LiNa2F6 (P321)

This crystal was derived from LiAg2F6 (P321) by replacing Ag by Cu, then replacing Cu by Na.

How was it computed?
VASP relaxed the cell in r2SCAN, with PBE PAW potentials (Li_sv, F, Na_pv), a 520 eV cutoff, Gaussian smearing of 0.1 eV. A copy was also relaxed with PBEsol (VASP) and the machine-learned potential SevenNet-l3i5.

Computing times, on virtual CPUs of a shared Intel Xeon server
Method | k-points | One run
r2SCAN (VASP) | 6×6×6 | 2.8 min on 2 CPUs
PBEsol (VASP) | 6×6×6 | 1.9 min on 1 CPU
LAK (VASP) | 6×6×6 | 5.9 min on 1 CPU
SevenNet-l3i5 | n/a | under 1 s on 1 CPU
One run is the wall time to compute the 9-atom cell from scratch, at fixed geometry with those k-points, plus any analysis of its bands, orbitals and charges, which differs between methods.

The cell's proportions changed by 55% as it relaxed. A machine-learned potential finds that this structure, once disturbed, distorts and gains at least 120 meV per atom. The density of states is a broadened average over interpolated bands, and can be 20% or more from the value at the Fermi level itself. A review of the runs doubts the formation energy and density of states from r2SCAN (VASP), PBEsol (VASP) and LAK (VASP), as a missing or small moment may come from starting with too little spin, or none.

Where are the atoms?
The crystal is trigonal (P321). Its primitive cell in JSON:
{"lattice_angstrom": [[5.8638, 0.0, 0.0], [-2.9319, 5.0782, 0.0], [0.0, 0.0, 3.34]], "species": ["Li", "F", "F", "F", "F", "F", "F", "Na", "Na"], "fractional": [[0.0, 0.0, 0.0], [0.0, 0.6707, 0.0], [0.0, 0.2648, 0.5], [0.2648, 0.0, 0.5], [0.6707, 0.0, 0.0], [0.3293, 0.3293, 0.0], [0.7352, 0.7352, 0.5], [0.6667, 0.3333, 0.6212], [0.3333, 0.6667, 0.3788]]}

What does the calculation predict?
Method | Formation energy (eV/atom) | Volume per atom (Å³) | Density of states at E_F (states/eV per atom)
r2SCAN | −1.716 | 11.05 | 1.75
PBEsol | −1.598 | 11.40 | 1.81
SevenNet-l3i5 | −1.706 | 12.41 | n/a

It has no band gap in r2SCAN, and the states at the Fermi level are mainly F p.

What is known of its stability?
At 0 K, SevenNet-l3i5 finds it unstable, with imaginary vibration at the zone centre (down to 217i cm⁻¹).